Relaxed structures: InAl7P2As6

In InAl7P2As6, one Al atom in 14 (site 6 of 7) was replaced by Ga, Cd or Pb. All runs used one cell of 32 atoms, in which the atoms and the lattice relaxed.

InAl7P2As6 (Pm), relaxed in r2SCAN+rVV10:
{"group": "Pm", "cell": {"a": 6.941, "b": 4.009, "c": 13.273, "beta": 99.98}, "sites": [["Al", "1a", 0.2564, 0, 0.7458], ["Al", "1a", 0.5019, 0, 0.5056], ["Al", "1a", 0.7483, 0, 0.2526], ["Al", "1b", 0.255, 0.5, 0.2537], ["Al", "1b", 0.5051, 0.5, 0.9977], ["Al", "1b", 0.7397, 0.5, 0.7471], ["Al", "1b", 0, 0.5, 0.5011], ["As", "1a", 0.0653, 0, 0.1962], ["As", "1a", 0.3265, 0, 0.9326], ["As", "1a", 0.8111, 0, 0.4399], ["As", "1b", 0.0608, 0.5, 0.6887], ["As", "1b", 0.316, 0.5, 0.4416], ["As", "1b", 0.5639, 0.5, 0.1863], ["In", "1a", 0.9937, 0, 0.9962], ["P", "1a", 0.5632, 0, 0.687], ["P", "1b", 0.7932, 0.5, 0.9278]]}

Ga substituting for Al (site 6 of 7) in InAl7P2As6 (Pm), 1 in 14, relaxed in r2SCAN:
32
Lattice="-6.9573 -4.0178 -0.0035 6.9573 -4.0178 0.0035 -2.3126 -4.0178 13.1022" pbc="T T T"
As -3.465 -6.027 2.441
As 3.492 -6.027 2.442
As 0.001 -8.036 2.572
As 0.001 -4.018 2.572
Al -2.334 -8.037 3.308
Al -5.771 -6.027 3.322
Al 1.187 -6.027 3.326
Al -2.334 -4.016 3.308
As -2.334 -8.032 5.762
As -5.777 -6.027 5.784
As 1.177 -6.027 5.788
As -2.334 -4.021 5.762
Ga -1.16 -10.045 6.565
Al -4.636 -8.038 6.625
Al 2.321 -8.034 6.629
Al -1.157 -6.027 6.567
As -1.168 -10.045 9.025
P -4.628 -8.036 9
P 2.33 -8.035 9.004
As -1.169 -6.027 9.024
Al -6.897 -8.037 9.768
Al 0.06 -8.035 9.771
Al -3.539 -6.027 9.788
Al 3.418 -6.027 9.79
P -3.584 -10.045 12.154
As -6.843 -8.035 12.216
As 0.115 -8.036 12.219
P -3.585 -6.027 12.155
Al -5.749 -10.045 13.068
In -2.349 -8.036 13.052
In 4.609 -8.036 13.056
Al -5.75 -6.027 13.068

Ga substituting for Al (site 6 of 7) in InAl7P2As6 (Pm), 1 in 14, relaxed in PBEsol:
32
Lattice="-6.9477 -4.0141 -0.0024 6.9477 -4.0141 0.0024 -2.3114 -4.0141 13.081" pbc="T T T"
As -3.46 -6.021 2.437
As 3.487 -6.021 2.437
As 0 -8.028 2.563
As 0 -4.014 2.563
Al -2.333 -8.03 3.303
Al -5.763 -6.021 3.316
Al 1.186 -6.021 3.318
Al -2.333 -4.013 3.303
As -2.331 -8.027 5.755
As -5.772 -6.021 5.776
As 1.175 -6.021 5.779
As -2.331 -4.015 5.755
Ga -1.159 -10.035 6.555
Al -4.631 -8.03 6.618
Al 2.317 -8.027 6.621
Al -1.157 -6.021 6.556
As -1.169 -10.035 9.01
P -4.62 -8.029 8.99
P 2.327 -8.028 8.993
As -1.171 -6.021 9.011
Al -6.888 -8.029 9.75
Al 0.06 -8.027 9.752
Al -3.537 -6.021 9.774
Al 3.411 -6.021 9.775
P -3.577 -10.035 12.137
P -3.578 -6.021 12.138
As -6.838 -8.028 12.197
As 0.11 -8.029 12.199
Al -5.743 -10.035 13.048
In -2.349 -8.028 13.029
In 4.599 -8.028 13.031
Al -5.743 -6.021 13.048

Cd substituting for Al (site 6 of 7) in InAl7P2As6 (Pm), 1 in 14, spin-polarized, relaxed in r2SCAN:
32
Lattice="-6.9681 -4.0221 -0.004 6.9681 -4.0221 0.004 -2.3152 -4.0221 13.2264" pbc="T T T"
As -3.468 -6.033 2.407
As 3.497 -6.033 2.456
As 0.002 -8.044 2.586
As 0.002 -4.022 2.586
Al -2.346 -8.029 3.307
Al -5.757 -6.033 3.323
Al -2.346 -4.037 3.307
Al 1.19 -6.033 3.353
As -2.397 -7.943 5.742
As -2.397 -4.123 5.742
As -5.667 -6.033 5.765
As 1.18 -6.033 5.833
Al -1.153 -6.033 6.648
Cd -1.158 -10.055 6.682
Al -4.645 -8.052 6.71
Al 2.323 -8.037 6.714
P -4.639 -8.047 9.092
P 2.329 -8.042 9.096
As -1.169 -6.033 9.112
As -1.176 -10.055 9.259
Al -6.911 -8.041 9.896
Al 0.057 -8.047 9.9
Al -3.545 -6.033 9.883
Al 3.426 -6.033 9.92
P -3.599 -10.055 12.284
As -6.846 -8.052 12.344
As 0.122 -8.037 12.348
P -3.587 -6.033 12.265
Al -5.758 -10.055 13.189
In -2.349 -8.046 13.174
In 4.619 -8.042 13.178
Al -5.756 -6.033 13.189

Cd substituting for Al (site 6 of 7) in InAl7P2As6 (Pm), 1 in 14, spin-polarized, relaxed in PBEsol:
32
Lattice="-6.9526 -4.0157 -0.0019 6.9526 -4.0157 0.0019 -2.3139 -4.0157 13.206" pbc="T T T"
As -3.46 -6.023 2.405
As 3.489 -6.023 2.449
As 0.001 -8.032 2.575
As 0.001 -4.015 2.575
Al -2.343 -8.017 3.308
Al -5.745 -6.023 3.321
Al 1.187 -6.023 3.346
Al -2.343 -4.03 3.308
As -2.387 -7.943 5.74
As -2.387 -4.104 5.74
As -5.667 -6.023 5.762
As 1.176 -6.023 5.822
Al -1.155 -6.023 6.637
Cd -1.154 -10.039 6.67
Al -4.636 -8.038 6.704
Al 2.316 -8.025 6.706
P -4.63 -8.034 9.083
P 2.323 -8.029 9.085
As -1.171 -6.023 9.099
As -1.179 -10.039 9.233
Al -6.898 -8.028 9.878
Al 0.055 -8.034 9.88
Al -3.542 -6.023 9.87
Al 3.412 -6.023 9.903
P -3.58 -6.023 12.248
P -3.59 -10.039 12.266
As -6.838 -8.039 12.325
As 0.115 -8.024 12.327
Al -5.748 -10.039 13.171
In -2.349 -8.033 13.152
In 4.604 -8.029 13.154
Al -5.746 -6.023 13.171

Pb substituting for Al (site 6 of 7) in InAl7P2As6 (Pm), 1 in 14, relaxed in r2SCAN:
32
Lattice="-7.0315 -4.0407 0.0043 7.0315 -4.0407 -0.0043 -2.3519 -4.0407 13.2075" pbc="T T T"
As -3.485 -6.061 2.391
As 3.511 -6.061 2.454
As -0.008 -8.088 2.595
As -0.008 -4.034 2.595
Al -5.784 -6.061 3.282
Al 1.186 -6.061 3.347
Al -2.378 -4.052 3.294
Al 4.653 -4.029 3.289
As -2.473 -7.955 5.735
As -5.48 -6.061 5.708
As -2.473 -4.167 5.735
As 1.144 -6.061 5.833
Pb -8.068 -6.061 6.6
Al -1.212 -6.061 6.623
Al 2.345 -8.037 6.698
Al 2.345 -4.085 6.698
P -4.718 -8.083 9.088
P 2.313 -8.08 9.084
As -1.218 -6.061 9.098
As -1.224 -10.102 9.354
Al 0.033 -8.062 9.897
Al -3.608 -6.061 9.877
Al 3.403 -6.061 9.904
Al 0.033 -4.06 9.897
P -3.644 -10.102 12.272
As -6.931 -8.092 12.346
As 0.1 -8.071 12.342
P -3.647 -6.061 12.259
Al -5.814 -10.102 13.164
In -2.39 -8.08 13.157
In 4.642 -8.083 13.153
Al -5.831 -6.061 13.175

Pb substituting for Al (site 6 of 7) in InAl7P2As6 (Pm), 1 in 14, relaxed in PBEsol:
32
Lattice="-7.0181 -4.0338 0.0034 7.0181 -4.0338 -0.0034 -2.3459 -4.0338 13.175" pbc="T T T"
As -3.477 -6.051 2.382
As 3.503 -6.051 2.448
As -0.011 -8.074 2.586
As -0.011 -4.027 2.586
Al -5.774 -6.051 3.266
Al 1.182 -6.051 3.334
Al -2.377 -4.045 3.288
Al 4.641 -4.023 3.285
As -2.468 -7.949 5.729
As -5.439 -6.051 5.693
As -2.468 -4.153 5.729
As 1.131 -6.051 5.817
Pb -8.029 -6.051 6.57
Al -1.216 -6.051 6.613
Al 2.338 -8.009 6.697
Al 2.338 -4.093 6.697
P -4.709 -8.069 9.076
P 2.31 -8.066 9.072
As -1.219 -6.051 9.081
As -1.22 -10.084 9.311
Al 0.035 -8.048 9.867
Al -3.604 -6.051 9.855
Al 3.395 -6.051 9.874
Al 0.035 -4.054 9.867
P -3.624 -10.084 12.239
P -3.637 -6.051 12.232
As -6.922 -8.077 12.313
As 0.096 -8.058 12.31
Al -5.797 -10.084 13.123
In -2.386 -8.064 13.123
In 4.633 -8.071 13.12
Al -5.819 -6.051 13.141

Pb substituting for Al (site 6 of 7) in InAl7P2As6 (Pm), 1 in 14, relaxed in r2SCAN+rVV10:
32
Lattice="-7.0125 -4.0293 0.0051 7.0125 -4.0293 -0.0051 -2.3471 -4.0293 13.1718" pbc="T T T"
As -3.475 -6.044 2.385
As 3.5 -6.044 2.447
As -0.009 -8.066 2.588
As -0.009 -4.022 2.588
Al -5.769 -6.044 3.271
Al 1.182 -6.044 3.336
Al -2.373 -4.04 3.286
Al 4.64 -4.019 3.281
As -2.464 -7.938 5.722
As -5.453 -6.044 5.689
As -2.464 -4.15 5.722
As 1.137 -6.044 5.815
Pb -8.035 -6.044 6.585
Al -1.211 -6.044 6.606
Al 2.338 -8.01 6.681
Al 2.338 -4.078 6.681
P -4.709 -8.06 9.065
P 2.303 -8.057 9.059
As -1.219 -6.044 9.073
As -1.225 -10.073 9.328
Al 0.029 -8.039 9.869
Al -3.601 -6.044 9.851
Al 3.389 -6.044 9.874
Al 0.029 -4.049 9.869
P -3.635 -10.073 12.238
P -3.639 -6.044 12.227
As -6.916 -8.069 12.313
As 0.097 -8.048 12.308
Al -5.799 -10.073 13.129
In -2.385 -8.057 13.122
In 4.628 -8.06 13.117
Al -5.818 -6.044 13.141
